Relaxed structures: Y6BiO12

Biaxial strain was applied to Y6BiO12 in the (11-20) plane. Positive strain is tensile. Indices refer to the conventional cell of the ordered crystal (R-3). The atoms and the rest of the lattice relaxed, so that the only stress is the imposed one.

Y6BiO12 (R-3), relaxed in vdW-DF3-opt1 (Quantum ESPRESSO):
{"group": "R-3", "cell": {"a": 9.886, "c": 9.308}, "sites": [["Bi", "3a", 0, 0, 0], ["O", "18f", 0.0346, 0.8136, 0.399], ["O", "18f", 0.043, 0.8385, 0.8883], ["Y", "18f", 0.0453, 0.7885, 0.6477]]}

Y6BiO12 (R-3), relaxed in r2SCAN+SOC (our DFT code):
{"group": "R-3", "cell": {"a": 9.908, "c": 9.341}, "sites": [["Bi", "3a", 0, 0, 0], ["O", "18f", 0.0346, 0.8132, 0.3994], ["O", "18f", 0.0416, 0.8397, 0.8885], ["Y", "18f", 0.0458, 0.7889, 0.6484]]}

Y6BiO12 (R-3), -1.5% biaxial strain in the (11-20) plane, relaxed in r2SCAN (our DFT code):
{"group": "P-1", "cell": {"a": 6.416, "b": 6.517, "c": 6.536, "alpha": 100.68, "beta": 98.86, "gamma": 98.93}, "sites": [["Bi", "1a", 0, 0, 0], ["O", "2i", 0.0481, 0.929, 0.6861], ["O", "2i", 0.0681, 0.3121, 0.9505], ["O", "2i", 0.1783, 0.5808, 0.431], ["O", "2i", 0.3143, 0.9519, 0.0685], ["O", "2i", 0.415, 0.5674, 0.8218], ["O", "2i", 0.4347, 0.1747, 0.588], ["Y", "2i", 0.1405, 0.3069, 0.609], ["Y", "2i", 0.305, 0.6096, 0.1385], ["Y", "2i", 0.3912, 0.8564, 0.6937]]}

Y6BiO12 (R-3), -1.5% biaxial strain in the (11-20) plane, relaxed in PBEsol (our DFT code):
{"group": "P-1", "cell": {"a": 6.383, "b": 6.483, "c": 6.503, "alpha": 100.71, "beta": 98.87, "gamma": 98.95}, "sites": [["Bi", "1a", 0, 0, 0], ["O", "2i", 0.0492, 0.9302, 0.6839], ["O", "2i", 0.0672, 0.3142, 0.9494], ["O", "2i", 0.1785, 0.5805, 0.4314], ["O", "2i", 0.3165, 0.9507, 0.0675], ["O", "2i", 0.4153, 0.5672, 0.8218], ["O", "2i", 0.4351, 0.1747, 0.5878], ["Y", "2i", 0.1407, 0.3076, 0.6098], ["Y", "2i", 0.3057, 0.6104, 0.1388], ["Y", "2i", 0.3906, 0.8562, 0.6928]]}

Y6BiO12 (R-3), -1.5% biaxial strain in the (11-20) plane, relaxed in HSE06 (our DFT code):
{"group": "P-1", "cell": {"a": 6.399, "b": 6.478, "c": 6.558, "alpha": 100.81, "beta": 99.14, "gamma": 98.59}, "sites": [["Bi", "1a", 0, 0, 0], ["O", "2i", 0.0471, 0.927, 0.6889], ["O", "2i", 0.0691, 0.3102, 0.9506], ["O", "2i", 0.1786, 0.582, 0.429], ["O", "2i", 0.3137, 0.9511, 0.0682], ["O", "2i", 0.4132, 0.5616, 0.8188], ["O", "2i", 0.4351, 0.169, 0.5847], ["Y", "2i", 0.1367, 0.3074, 0.6061], ["Y", "2i", 0.3032, 0.6087, 0.1386], ["Y", "2i", 0.3885, 0.8522, 0.6962]]}

Y6BiO12 (R-3), -3% biaxial strain in the (11-20) plane, relaxed in r2SCAN (our DFT code):
{"group": "P-1", "cell": {"a": 6.318, "b": 6.519, "c": 6.565, "alpha": 102.35, "beta": 98.79, "gamma": 98.68}, "sites": [["Bi", "1a", 0, 0, 0], ["O", "2i", 0.0478, 0.9281, 0.6858], ["O", "2i", 0.0667, 0.3108, 0.9496], ["O", "2i", 0.1793, 0.5748, 0.4281], ["O", "2i", 0.3155, 0.9518, 0.067], ["O", "2i", 0.4162, 0.5681, 0.8221], ["O", "2i", 0.4352, 0.1705, 0.5887], ["Y", "2i", 0.1399, 0.3078, 0.6096], ["Y", "2i", 0.3038, 0.611, 0.1372], ["Y", "2i", 0.3912, 0.8527, 0.6935]]}

Y6BiO12 (R-3), -3% biaxial strain in the (11-20) plane, relaxed in PBEsol (our DFT code):
{"group": "P-1", "cell": {"a": 6.286, "b": 6.486, "c": 6.533, "alpha": 102.38, "beta": 98.8, "gamma": 98.69}, "sites": [["Bi", "1a", 0, 0, 0], ["O", "2i", 0.049, 0.9296, 0.6837], ["O", "2i", 0.0658, 0.3128, 0.9484], ["O", "2i", 0.1794, 0.5742, 0.4283], ["O", "2i", 0.3176, 0.9504, 0.066], ["O", "2i", 0.4167, 0.5682, 0.8222], ["O", "2i", 0.4354, 0.1706, 0.5886], ["Y", "2i", 0.1402, 0.3083, 0.6104], ["Y", "2i", 0.3046, 0.6118, 0.1374], ["Y", "2i", 0.3907, 0.8525, 0.6925]]}

Y6BiO12 (R-3), -3% biaxial strain in the (11-20) plane, relaxed in HSE06 (our DFT code):
{"group": "P-1", "cell": {"a": 6.302, "b": 6.483, "c": 6.583, "alpha": 102.46, "beta": 99.16, "gamma": 98.25}, "sites": [["Bi", "1a", 0, 0, 0], ["O", "2i", 0.0469, 0.926, 0.6886], ["O", "2i", 0.0675, 0.309, 0.9498], ["O", "2i", 0.18, 0.5761, 0.4269], ["O", "2i", 0.315, 0.951, 0.0671], ["O", "2i", 0.4138, 0.562, 0.8199], ["O", "2i", 0.4357, 0.1635, 0.5842], ["Y", "2i", 0.1366, 0.3082, 0.6069], ["Y", "2i", 0.302, 0.6104, 0.1376], ["Y", "2i", 0.3888, 0.8486, 0.6969]]}

Y6BiO12 (R-3), -4.5% biaxial strain in the (11-20) plane, relaxed in r2SCAN (our DFT code):
{"group": "P-1", "cell": {"a": 6.221, "b": 6.519, "c": 6.605, "alpha": 104.05, "beta": 98.85, "gamma": 98.29}, "sites": [["Bi", "1a", 0, 0, 0], ["O", "2i", 0.0479, 0.9272, 0.686], ["O", "2i", 0.0659, 0.3094, 0.9485], ["O", "2i", 0.1811, 0.5682, 0.4247], ["O", "2i", 0.3168, 0.9507, 0.0656], ["O", "2i", 0.417, 0.5683, 0.823], ["O", "2i", 0.4348, 0.1649, 0.5879], ["Y", "2i", 0.1386, 0.3087, 0.6102], ["Y", "2i", 0.303, 0.6127, 0.1365], ["Y", "2i", 0.3915, 0.8481, 0.6934]]}

Y6BiO12 (R-3), -4.5% biaxial strain in the (11-20) plane, relaxed in PBEsol (our DFT code):
{"group": "P-1", "cell": {"a": 6.189, "b": 6.487, "c": 6.574, "alpha": 104.09, "beta": 98.86, "gamma": 98.31}, "sites": [["Bi", "1a", 0, 0, 0], ["O", "2i", 0.0492, 0.9291, 0.684], ["O", "2i", 0.0651, 0.3113, 0.9474], ["O", "2i", 0.1811, 0.5675, 0.4248], ["O", "2i", 0.3189, 0.9492, 0.0645], ["O", "2i", 0.4176, 0.5687, 0.823], ["O", "2i", 0.4351, 0.1653, 0.588], ["Y", "2i", 0.1389, 0.3091, 0.611], ["Y", "2i", 0.3038, 0.6135, 0.1368], ["Y", "2i", 0.3911, 0.848, 0.6921]]}

Y6BiO12 (R-3), -4.5% biaxial strain in the (11-20) plane, relaxed in vdW-DF3-opt1 (Quantum ESPRESSO):
{"group": "P-1", "cell": {"a": 6.204, "b": 6.503, "c": 6.591, "alpha": 104.11, "beta": 98.84, "gamma": 98.36}, "sites": [["Bi", "1a", 0, 0, 0], ["O", "2i", 0.0497, 0.9301, 0.6832], ["O", "2i", 0.0649, 0.3119, 0.9474], ["O", "2i", 0.1809, 0.5661, 0.4242], ["O", "2i", 0.3194, 0.949, 0.0643], ["O", "2i", 0.4181, 0.5692, 0.8232], ["O", "2i", 0.4348, 0.1652, 0.5875], ["Y", "2i", 0.1388, 0.3087, 0.6112], ["Y", "2i", 0.3039, 0.6134, 0.1368], ["Y", "2i", 0.3913, 0.8477, 0.692]]}

Y6BiO12 (R-3), -4.5% biaxial strain in the (11-20) plane, relaxed in r2SCAN+SOC (our DFT code):
{"group": "P-1", "cell": {"a": 6.22, "b": 6.517, "c": 6.606, "alpha": 104.05, "beta": 98.86, "gamma": 98.27}, "sites": [["Bi", "1a", 0, 0, 0], ["O", "2i", 0.0482, 0.9277, 0.6859], ["O", "2i", 0.0659, 0.3095, 0.9486], ["O", "2i", 0.1808, 0.5681, 0.4248], ["O", "2i", 0.3168, 0.9507, 0.0656], ["O", "2i", 0.4168, 0.5679, 0.8229], ["O", "2i", 0.4352, 0.1649, 0.5874], ["Y", "2i", 0.1384, 0.3081, 0.6103], ["Y", "2i", 0.3026, 0.6125, 0.1365], ["Y", "2i", 0.3914, 0.8478, 0.6938]]}

Y6BiO12 (R-3), -4.5% biaxial strain in the (11-20) plane, relaxed in HSE06 (our DFT code):
{"group": "P-1", "cell": {"a": 6.204, "b": 6.489, "c": 6.615, "alpha": 104.13, "beta": 99.19, "gamma": 97.9}, "sites": [["Bi", "1a", 0, 0, 0], ["O", "2i", 0.0473, 0.925, 0.6887], ["O", "2i", 0.0668, 0.3077, 0.949], ["O", "2i", 0.1816, 0.5697, 0.4243], ["O", "2i", 0.3163, 0.9503, 0.0662], ["O", "2i", 0.4143, 0.5626, 0.8215], ["O", "2i", 0.4358, 0.1577, 0.5827], ["Y", "2i", 0.1362, 0.3087, 0.608], ["Y", "2i", 0.3012, 0.6121, 0.137], ["Y", "2i", 0.3895, 0.8442, 0.6973]]}

Y6BiO12 (R-3), -4.5% biaxial strain in the (11-20) plane, other dimensions held, relaxed in r2SCAN (our DFT code):
{"group": "P-1", "cell": {"a": 6.221, "b": 6.392, "c": 6.392, "alpha": 101.64, "beta": 98.8, "gamma": 98.8}, "sites": [["Bi", "1a", 0, 0, 0], ["O", "2i", 0.0462, 0.9333, 0.683], ["O", "2i", 0.066, 0.3133, 0.9534], ["O", "2i", 0.1786, 0.5731, 0.4294], ["O", "2i", 0.3172, 0.9526, 0.0651], ["O", "2i", 0.4193, 0.5678, 0.8218], ["O", "2i", 0.4351, 0.1711, 0.5864], ["Y", "2i", 0.1402, 0.3062, 0.6115], ["Y", "2i", 0.3041, 0.6127, 0.1377], ["Y", "2i", 0.3899, 0.8539, 0.694]]}

Y6BiO12 (R-3), -4.5% biaxial strain in the (11-20) plane, other dimensions held, relaxed in PBEsol (our DFT code):
{"group": "P-1", "cell": {"a": 6.189, "b": 6.359, "c": 6.359, "alpha": 101.66, "beta": 98.82, "gamma": 98.82}, "sites": [["Bi", "1a", 0, 0, 0], ["O", "2i", 0.0472, 0.9347, 0.681], ["O", "2i", 0.0651, 0.3153, 0.9525], ["O", "2i", 0.1787, 0.5726, 0.4296], ["O", "2i", 0.3193, 0.9514, 0.0641], ["O", "2i", 0.4197, 0.5679, 0.8218], ["O", "2i", 0.4352, 0.1711, 0.5862], ["Y", "2i", 0.1404, 0.3069, 0.6121], ["Y", "2i", 0.3048, 0.6134, 0.1379], ["Y", "2i", 0.3894, 0.8538, 0.6931]]}

Y6BiO12 (R-3), -4.5% biaxial strain in the (11-20) plane, other dimensions held, relaxed in HSE06 (our DFT code):
{"group": "P-1", "cell": {"a": 6.204, "b": 6.375, "c": 6.375, "alpha": 101.63, "beta": 98.79, "gamma": 98.79}, "sites": [["Bi", "1a", 0, 0, 0], ["O", "2i", 0.0457, 0.9323, 0.6849], ["O", "2i", 0.0672, 0.3119, 0.9534], ["O", "2i", 0.1785, 0.5754, 0.4286], ["O", "2i", 0.3164, 0.952, 0.0653], ["O", "2i", 0.4186, 0.5629, 0.8187], ["O", "2i", 0.4352, 0.1656, 0.5836], ["Y", "2i", 0.138, 0.3066, 0.6088], ["Y", "2i", 0.303, 0.6123, 0.1376], ["Y", "2i", 0.3877, 0.8507, 0.6968]]}
